Relaxed structures: Y2Ni4Ga3Si

One point defect at a time was put into Y2Ni4Ga3Si: Ni-on-Ga antisite (4-fold site); Ga vacancy (5-fold site). The perfect cell has 30 atoms. Its lattice was held, and the atoms relaxed.

A neutral Ni-on-Ga antisite (4-fold site) in Y2Ni4Ga3Si (P-4m2), 30-atom cell, relaxed in r2SCAN:
{"group": "C222", "cell": {"a": 5.644, "b": 16.933, "c": 9.829}, "sites": [["Ga", "4h", 0, 0.1587, 0.5], ["Ga", "4k", 0.25, 0.25, 0.8522], ["Ga", "8l", 0.2495, 0.4126, 0.1253], ["Ni", "2a", 0, 0, 0], ["Ni", "2b", 0, 0.5, 0], ["Ni", "2c", 0, 0.5, 0.5], ["Ni", "4g", 0, 0.174, 0], ["Ni", "4g", 0, 0.326, 0], ["Ni", "4k", 0.25, 0.25, 0.607], ["Ni", "8l", 0.2479, 0.4213, 0.3685], ["Si", "2d", 0, 0, 0.5], ["Si", "4h", 0, 0.3442, 0.5], ["Y", "4k", 0.25, 0.25, 0.2674], ["Y", "8l", 0.2495, 0.0815, 0.7503]]}

A neutral Ni-on-Ga antisite (4-fold site) in Y2Ni4Ga3Si (P-4m2), 30-atom cell, relaxed in PBEsol:
{"group": "C222", "cell": {"a": 5.615, "b": 16.845, "c": 9.765}, "sites": [["Ga", "4h", 0, 0.1587, 0.5], ["Ga", "4k", 0.25, 0.25, 0.8503], ["Ga", "8l", 0.2498, 0.4122, 0.1252], ["Ni", "2a", 0, 0, 0], ["Ni", "2b", 0, 0.5, 0], ["Ni", "2c", 0, 0.5, 0.5], ["Ni", "4g", 0, 0.1746, 0], ["Ni", "4g", 0, 0.3254, 0], ["Ni", "4k", 0.25, 0.25, 0.6068], ["Ni", "8l", 0.2486, 0.4214, 0.3671], ["Si", "2d", 0, 0, 0.5], ["Si", "4h", 0, 0.3445, 0.5], ["Y", "4k", 0.25, 0.25, 0.2674], ["Y", "8l", 0.2499, 0.4188, 0.7509]]}

A neutral Ni-on-Ga antisite (4-fold site) in Y2Ni4Ga3Si (P-4m2), 30-atom cell, relaxed in r2SCAN+rVV10:
{"group": "C222", "cell": {"a": 5.624, "b": 16.873, "c": 9.802}, "sites": [["Ga", "4h", 0, 0.1585, 0.5], ["Ga", "4k", 0.25, 0.25, 0.8516], ["Ga", "8l", 0.2495, 0.4125, 0.1254], ["Ni", "2a", 0, 0, 0], ["Ni", "2b", 0, 0.5, 0], ["Ni", "2c", 0, 0.5, 0.5], ["Ni", "4g", 0, 0.1741, 0], ["Ni", "4g", 0, 0.3259, 0], ["Ni", "4k", 0.25, 0.25, 0.6068], ["Ni", "8l", 0.2478, 0.4214, 0.3679], ["Si", "2d", 0, 0, 0.5], ["Si", "4h", 0, 0.3443, 0.5], ["Y", "4k", 0.25, 0.25, 0.2674], ["Y", "8l", 0.2495, 0.0815, 0.7507]]}

A neutral Ga vacancy (5-fold site) in Y2Ni4Ga3Si (P-4m2), 30-atom cell, relaxed in r2SCAN:
29
Lattice="-3.9912 3.9912 0 -3.9912 -7.9825 0 0 0 9.8287" pbc="T T T"
Ga -5.987 -3.991 1.167
Ga -2.025 -4.007 1.23
Ga -1.966 0.015 1.23
Y -3.991 -5.987 2.389
Y -3.992 -1.957 2.42
Y -3.991 1.957 2.42
Ni -5.987 -3.991 3.65
Ni -5.996 -0.079 3.668
Ni -1.987 0.079 3.668
Si -3.996 -3.952 4.809
Si -3.987 3.952 4.809
Ga -1.996 -1.996 4.865
Si -3.991 0 4.872
Ga -5.68 -5.973 5.047
Ga -6.294 -2.01 5.047
Ni -4.094 -2.015 6.059
Ni -3.888 2.015 6.059
Y -1.999 -3.955 7.299
Y -1.992 -0.037 7.299
Y -5.987 -3.991 7.35
Ni -3.991 -5.987 7.885
Ga -4.042 -2.023 8.544
Ga -3.941 2.023 8.544
Ni -3.997 -7.78 9.623
Ni -5.756 -5.994 9.628
Ni -3.986 -4.193 9.623
Ni -6.217 -1.988 9.628
Ni -1.996 -1.996 9.772
Ni -3.991 0 9.786

A neutral Ga vacancy (5-fold site) in Y2Ni4Ga3Si (P-4m2), 30-atom cell, relaxed in PBEsol:
29
Lattice="-3.9705 3.9705 0 -3.9705 -7.941 0 0 0 9.7654" pbc="T T T"
Ga -5.956 -3.971 1.155
Ga -2.025 -3.993 1.229
Ga -1.946 0.022 1.229
Y -3.971 -5.956 2.383
Y -3.975 -1.948 2.4
Y -3.966 1.948 2.4
Ni -5.956 -3.971 3.628
Ni -5.964 -0.091 3.648
Ni -1.977 0.091 3.648
Si -3.977 -3.93 4.798
Ga -1.985 -1.985 4.833
Si -3.971 0 4.847
Si -3.964 3.93 4.798
Ga -5.62 -5.942 5.062
Ga -6.291 -1.999 5.062
Ni -4.076 -2 6.036
Ni -3.865 2 6.036
Y -5.956 -3.971 7.312
Y -1.981 -3.921 7.264
Y -1.99 -0.05 7.264
Ni -3.971 -5.956 7.689
Ga -4.029 -2.013 8.498
Ga -3.912 2.013 8.498
Ni -3.977 -7.718 9.532
Ni -5.695 -5.964 9.536
Ni -3.964 -4.194 9.532
Ni -6.217 -1.977 9.536
Ni -1.985 -1.985 9.715
Ni -3.971 0 9.737

A neutral Ga vacancy (5-fold site) in Y2Ni4Ga3Si (P-4m2), 30-atom cell, relaxed in r2SCAN+rVV10:
29
Lattice="-3.977 3.977 0 -3.977 -7.9539 0 0 0 9.8023" pbc="T T T"
Ga -5.965 -3.977 1.163
Ga -2.02 -3.995 1.229
Ga -1.957 0.018 1.229
Y -3.977 -5.965 2.389
Y -3.98 -1.954 2.411
Y -3.974 1.954 2.411
Ni -5.965 -3.977 3.642
Ni -5.974 -0.083 3.658
Ni -1.98 0.083 3.658
Si -3.981 -3.94 4.808
Si -3.973 3.94 4.808
Ga -1.988 -1.988 4.852
Si -3.977 0 4.861
Ga -5.649 -5.953 5.051
Ga -6.282 -2.001 5.051
Ni -4.08 -2.007 6.05
Ni -3.874 2.007 6.05
Y -5.965 -3.977 7.332
Y -1.987 -3.933 7.284
Y -1.99 -0.043 7.284
Ni -3.977 -5.965 7.796
Ga -4.031 -2.017 8.525
Ga -3.923 2.017 8.525
Ni -3.983 -7.743 9.587
Ni -5.722 -5.973 9.59
Ni -3.971 -4.188 9.587
Ni -6.209 -1.981 9.59
Ni -1.988 -1.988 9.748
Ni -3.977 0 9.763
